Relaxed structures: Rb2V2Br5Cl

In Rb2V2Br5Cl, every Rb atom was replaced by Na, K or Cs. Each began in the structure of Rb2V2Br5Cl, and the atoms and the lattice relaxed within its symmetry.

Rb2V2Br5Cl (Amm2), spin-polarized, not the ground state, relaxed in HSE06 (our DFT code):
{"group": "Amm2", "cell": {"a": 6.475, "b": 7.503, "c": 12.91}, "sites": [["Br", "2b", 0.5, 0, 0.8409], ["Br", "4d", 0, 0.2421, 0.918], ["Br", "4e", 0.5, 0.2396, 0.084], ["Cl", "2a", 0, 0, 0.1489], ["Rb", "2a", 0, 0, 0.6664], ["Rb", "2b", 0.5, 0, 0.3359], ["V", "4c", 0.2479, 0, 0.0019]]}

Rb2V2Br5Cl (Amm2), spin-polarized, not the ground state, relaxed in vdW-DF2 (VASP):
{"group": "Amm2", "cell": {"a": 6.552, "b": 7.533, "c": 12.913}, "sites": [["Br", "2b", 0.5, 0, 0.8371], ["Br", "4d", 0, 0.2486, 0.915], ["Br", "4e", 0.5, 0.2456, 0.0867], ["Cl", "2a", 0, 0, 0.1534], ["Rb", "2a", 0, 0, 0.6658], ["Rb", "2b", 0.5, 0, 0.3356], ["V", "4c", 0.2476, 0, 0.0024]]}

Rb2V2Br5Cl (Amm2), spin-polarized, not the ground state, relaxed in r2SCAN+rVV10 (our DFT code):
{"group": "Amm2", "cell": {"a": 6.324, "b": 7.325, "c": 12.573}, "sites": [["Br", "2b", 0.5, 0, 0.8365], ["Br", "4d", 0, 0.2487, 0.9155], ["Br", "4e", 0.5, 0.2463, 0.0863], ["Cl", "2a", 0, 0, 0.1545], ["Rb", "2a", 0, 0, 0.666], ["Rb", "2b", 0.5, 0, 0.3352], ["V", "4c", 0.2478, 0, 0.0021]]}

Rb2V2Br5Cl (Amm2), spin-polarized, not the ground state, relaxed in HISS (our DFT code):
{"group": "Amm2", "cell": {"a": 6.48, "b": 7.465, "c": 12.838}, "sites": [["Br", "2b", 0.5, 0, 0.8399], ["Br", "4d", 0, 0.2436, 0.9174], ["Br", "4e", 0.5, 0.2412, 0.0847], ["Cl", "2a", 0, 0, 0.15], ["Rb", "2a", 0, 0, 0.6664], ["Rb", "2b", 0.5, 0, 0.3359], ["V", "4c", 0.2479, 0, 0.0019]]}

Na2V2Br5Cl (Amm2), spin-polarized, not the ground state, unstable to distortion according to a learned potential, relaxed in PBEsol (our DFT code) (doubtful: two programs disagree under PBEsol):
{"group": "Amm2", "cell": {"a": 6.26, "b": 7.213, "c": 12.345}, "sites": [["Br", "2b", 0.5, 0, 0.8354], ["Br", "4d", 0, 0.2466, 0.9139], ["Br", "4e", 0.5, 0.2433, 0.0872], ["Cl", "2a", 0, 0, 0.1537], ["Na", "2a", 0, 0, 0.7242], ["Na", "2b", 0.5, 0, 0.2801], ["V", "4c", 0.2479, 0, 0.0021]]}

Na2V2Br5Cl (Amm2), spin-polarized, not the ground state, unstable to distortion according to a learned potential, relaxed in r2SCAN (our DFT code) (doubtful: two programs disagree under PBEsol):
{"group": "Amm2", "cell": {"a": 6.367, "b": 7.392, "c": 12.62}, "sites": [["Br", "2b", 0.5, 0, 0.8359], ["Br", "4d", 0, 0.2446, 0.9132], ["Br", "4e", 0.5, 0.2415, 0.0881], ["Cl", "2a", 0, 0, 0.1536], ["Na", "2a", 0, 0, 0.7295], ["Na", "2b", 0.5, 0, 0.2744], ["V", "4c", 0.2479, 0, 0.0019]]}

Na2V2Br5Cl (Amm2), spin-polarized, not the ground state, unstable to distortion according to a learned potential, relaxed in vdW-DF2 (VASP):
{"group": "Amm2", "cell": {"a": 6.541, "b": 7.414, "c": 12.798}, "sites": [["Br", "2b", 0.5, 0, 0.8356], ["Br", "4d", 0, 0.2488, 0.9107], ["Br", "4e", 0.5, 0.2453, 0.09], ["Cl", "2a", 0, 0, 0.1542], ["Na", "2a", 0, 0, 0.7267], ["Na", "2b", 0.5, 0, 0.2775], ["V", "4c", 0.2475, 0, 0.0023]]}

Na2V2Br5Cl (Amm2), spin-polarized, not the ground state, unstable to distortion according to a learned potential, relaxed in r2SCAN+rVV10 (our DFT code):
{"group": "Amm2", "cell": {"a": 6.298, "b": 7.256, "c": 12.412}, "sites": [["Br", "2b", 0.5, 0, 0.8342], ["Br", "4d", 0, 0.2488, 0.9117], ["Br", "4e", 0.5, 0.2457, 0.0892], ["Cl", "2a", 0, 0, 0.1564], ["Na", "2a", 0, 0, 0.721], ["Na", "2b", 0.5, 0, 0.2827], ["V", "4c", 0.2477, 0, 0.002]]}

Na2V2Br5Cl (Amm2), spin-polarized, not the ground state, unstable to distortion according to a learned potential, relaxed in HISS (our DFT code):
{"group": "Amm2", "cell": {"a": 6.448, "b": 7.431, "c": 12.726}, "sites": [["Br", "2b", 0.5, 0, 0.8375], ["Br", "4d", 0, 0.242, 0.9133], ["Br", "4e", 0.5, 0.2393, 0.0883], ["Cl", "2a", 0, 0, 0.1518], ["Na", "2a", 0, 0, 0.7326], ["Na", "2b", 0.5, 0, 0.2713], ["V", "4c", 0.2479, 0, 0.0018]]}

K2V2Br5Cl (Amm2), spin-polarized, not the ground state, unstable to distortion according to a learned potential, relaxed in PBEsol (our DFT code):
{"group": "Amm2", "cell": {"a": 6.311, "b": 7.205, "c": 12.334}, "sites": [["Br", "2b", 0.5, 0, 0.837], ["Br", "4d", 0, 0.2475, 0.9155], ["Br", "4e", 0.5, 0.2445, 0.086], ["Cl", "2a", 0, 0, 0.1529], ["K", "2a", 0, 0, 0.6666], ["K", "2b", 0.5, 0, 0.3362], ["V", "4c", 0.2477, 0, 0.0022]]}

K2V2Br5Cl (Amm2), spin-polarized, not the ground state, unstable to distortion according to a learned potential, relaxed in r2SCAN (our DFT code):
{"group": "Amm2", "cell": {"a": 6.388, "b": 7.349, "c": 12.564}, "sites": [["Br", "2b", 0.5, 0, 0.8368], ["Br", "4d", 0, 0.2476, 0.9152], ["Br", "4e", 0.5, 0.2449, 0.0864], ["Cl", "2a", 0, 0, 0.1537], ["K", "2a", 0, 0, 0.6666], ["K", "2b", 0.5, 0, 0.3357], ["V", "4c", 0.2478, 0, 0.002]]}

K2V2Br5Cl (Amm2), spin-polarized, not the ground state, unstable to distortion according to a learned potential, relaxed in vdW-DF2 (VASP):
{"group": "Amm2", "cell": {"a": 6.541, "b": 7.453, "c": 12.7}, "sites": [["Br", "2b", 0.5, 0, 0.8355], ["Br", "4d", 0, 0.2494, 0.4134], ["Br", "4e", 0.5, 0.2474, 0.0878], ["Cl", "2a", 0, 0, 0.1554], ["K", "2a", 0, 0, 0.666], ["K", "2b", 0.5, 0, 0.3359], ["V", "4c", 0.2474, 0, 0.0024]]}

K2V2Br5Cl (Amm2), spin-polarized, not the ground state, unstable to distortion according to a learned potential, relaxed in r2SCAN+rVV10 (our DFT code):
{"group": "Amm2", "cell": {"a": 6.311, "b": 7.259, "c": 12.395}, "sites": [["Br", "2b", 0.5, 0, 0.8349], ["Br", "4d", 0, 0.2494, 0.414], ["Br", "4e", 0.5, 0.2479, 0.0874], ["Cl", "2a", 0, 0, 0.1563], ["K", "2a", 0, 0, 0.6663], ["K", "2b", 0.5, 0, 0.3355], ["V", "4c", 0.2477, 0, 0.0021]]}

K2V2Br5Cl (Amm2), spin-polarized, not the ground state, unstable to distortion according to a learned potential, relaxed in HISS (our DFT code):
{"group": "Amm2", "cell": {"a": 6.467, "b": 7.383, "c": 12.631}, "sites": [["Br", "2b", 0.5, 0, 0.8377], ["Br", "4d", 0, 0.246, 0.9158], ["Br", "4e", 0.5, 0.2435, 0.0858], ["Cl", "2a", 0, 0, 0.1521], ["K", "2a", 0, 0, 0.6673], ["K", "2b", 0.5, 0, 0.3361], ["V", "4c", 0.2478, 0, 0.0018]]}

Cs2V2Br5Cl (Amm2), spin-polarized, not the ground state, relaxed in PBEsol (our DFT code):
{"group": "Amm2", "cell": {"a": 6.342, "b": 7.41, "c": 12.844}, "sites": [["Br", "2a", 0, 0, 0.1578], ["Br", "4d", 0, 0.2387, 0.9172], ["Br", "4e", 0.5, 0.2411, 0.0806], ["Cl", "2b", 0.5, 0, 0.8529], ["Cs", "2a", 0, 0, 0.6647], ["Cs", "2b", 0.5, 0, 0.3332], ["V", "4c", 0.2519, 0, 0.9979]]}

Cs2V2Br5Cl (Amm2), spin-polarized, not the ground state, relaxed in r2SCAN (our DFT code):
{"group": "Amm2", "cell": {"a": 6.437, "b": 7.584, "c": 13.125}, "sites": [["Br", "2b", 0.5, 0, 0.8425], ["Br", "4d", 0, 0.2406, 0.9195], ["Br", "4e", 0.5, 0.2383, 0.0829], ["Cl", "2a", 0, 0, 0.1475], ["Cs", "2a", 0, 0, 0.6667], ["Cs", "2b", 0.5, 0, 0.3347], ["V", "4c", 0.248, 0, 0.002]]}

Cs2V2Br5Cl (Amm2), spin-polarized, not the ground state, relaxed in vdW-DF2 (VASP):
{"group": "Amm2", "cell": {"a": 6.59, "b": 7.694, "c": 13.288}, "sites": [["Br", "2b", 0.5, 0, 0.8406], ["Br", "4d", 0, 0.244, 0.9179], ["Br", "4e", 0.5, 0.2413, 0.0843], ["Cl", "2a", 0, 0, 0.1494], ["Cs", "2a", 0, 0, 0.6666], ["Cs", "2b", 0.5, 0, 0.3345], ["V", "4c", 0.2477, 0, 0.0023]]}

Cs2V2Br5Cl (Amm2), spin-polarized, not the ground state, relaxed in r2SCAN+rVV10 (our DFT code):
{"group": "Amm2", "cell": {"a": 6.358, "b": 7.458, "c": 12.892}, "sites": [["Br", "2b", 0.5, 0, 0.8397], ["Br", "4d", 0, 0.2446, 0.918], ["Br", "4e", 0.5, 0.2425, 0.0841], ["Cl", "2a", 0, 0, 0.1509], ["Cs", "2a", 0, 0, 0.6666], ["Cs", "2b", 0.5, 0, 0.3344], ["V", "4c", 0.248, 0, 0.0021]]}

Cs2V2Br5Cl (Amm2), spin-polarized, not the ground state, relaxed in HISS (our DFT code):
{"group": "Amm2", "cell": {"a": 6.503, "b": 7.612, "c": 13.176}, "sites": [["Br", "2b", 0.5, 0, 0.8434], ["Br", "4d", 0, 0.2392, 0.9198], ["Br", "4e", 0.5, 0.237, 0.0826], ["Cl", "2a", 0, 0, 0.1462], ["Cs", "2a", 0, 0, 0.6665], ["Cs", "2b", 0.5, 0, 0.3354], ["V", "4c", 0.248, 0, 0.0018]]}

K2V2Br5Cl (Amm2), held on the lattice of Rb2V2Br5Cl, spin-polarized, relaxed in HSE06 (our DFT code):
{"group": "Amm2", "cell": {"a": 6.475, "b": 7.507, "c": 12.91}, "sites": [["Br", "2b", 0.5, 0, 0.8405], ["Br", "4d", 0, 0.2422, 0.9173], ["Br", "4e", 0.5, 0.2396, 0.0841], ["Cl", "2a", 0, 0, 0.1486], ["K", "2a", 0, 0, 0.668], ["K", "2b", 0.5, 0, 0.3369], ["V", "4c", 0.2479, 0, 0.0016]]}

K2V2Br5Cl (Amm2), held on the lattice of Rb2V2Br5Cl, spin-polarized, relaxed in PBEsol (our DFT code):
{"group": "Amm2", "cell": {"a": 6.322, "b": 7.279, "c": 12.531}, "sites": [["Br", "2b", 0.5, 0, 0.8387], ["Br", "4d", 0, 0.2455, 0.9166], ["Br", "4e", 0.5, 0.2425, 0.0851], ["Cl", "2a", 0, 0, 0.1505], ["K", "2a", 0, 0, 0.6668], ["K", "2b", 0.5, 0, 0.3366], ["V", "4c", 0.2479, 0, 0.002]]}

K2V2Br5Cl (Amm2), held on the lattice of Rb2V2Br5Cl, spin-polarized, relaxed in r2SCAN (our DFT code):
{"group": "Amm2", "cell": {"a": 6.403, "b": 7.429, "c": 12.765}, "sites": [["Br", "2a", 0, 0, 0.1615], ["Br", "4d", 0, 0.2428, 0.9145], ["Br", "4e", 0.5, 0.2456, 0.0837], ["Cl", "2b", 0.5, 0, 0.8487], ["K", "2a", 0, 0, 0.6641], ["K", "2b", 0.5, 0, 0.333], ["V", "4c", 0.2521, 0, 0.9981]]}

K2V2Br5Cl (Amm2), held on the lattice of Rb2V2Br5Cl, spin-polarized, relaxed in vdW-DF2 (VASP):
{"group": "Amm2", "cell": {"a": 6.552, "b": 7.534, "c": 12.908}, "sites": [["Br", "2b", 0.5, 0, 0.8369], ["Br", "4d", 0, 0.2489, 0.9144], ["Br", "4e", 0.5, 0.2456, 0.0872], ["Cl", "2a", 0, 0, 0.1531], ["K", "2a", 0, 0, 0.6666], ["K", "2b", 0.5, 0, 0.3355], ["V", "4c", 0.2476, 0, 0.0023]]}

K2V2Br5Cl (Amm2), held on the lattice of Rb2V2Br5Cl, spin-polarized, relaxed in r2SCAN+rVV10 (our DFT code):
{"group": "Amm2", "cell": {"a": 6.325, "b": 7.326, "c": 12.574}, "sites": [["Br", "2b", 0.5, 0, 0.8364], ["Br", "4d", 0, 0.249, 0.9149], ["Br", "4e", 0.5, 0.2462, 0.0867], ["Cl", "2a", 0, 0, 0.1543], ["K", "2a", 0, 0, 0.6665], ["K", "2b", 0.5, 0, 0.3354], ["V", "4c", 0.2479, 0, 0.002]]}

K2V2Br5Cl (Amm2), held on the lattice of Rb2V2Br5Cl, spin-polarized, relaxed in HISS (our DFT code):
{"group": "Amm2", "cell": {"a": 6.48, "b": 7.465, "c": 12.839}, "sites": [["Br", "2b", 0.5, 0, 0.8395], ["Br", "4d", 0, 0.2438, 0.9167], ["Br", "4e", 0.5, 0.2413, 0.0847], ["Cl", "2a", 0, 0, 0.1496], ["K", "2a", 0, 0, 0.6681], ["K", "2b", 0.5, 0, 0.3366], ["V", "4c", 0.2479, 0, 0.0016]]}
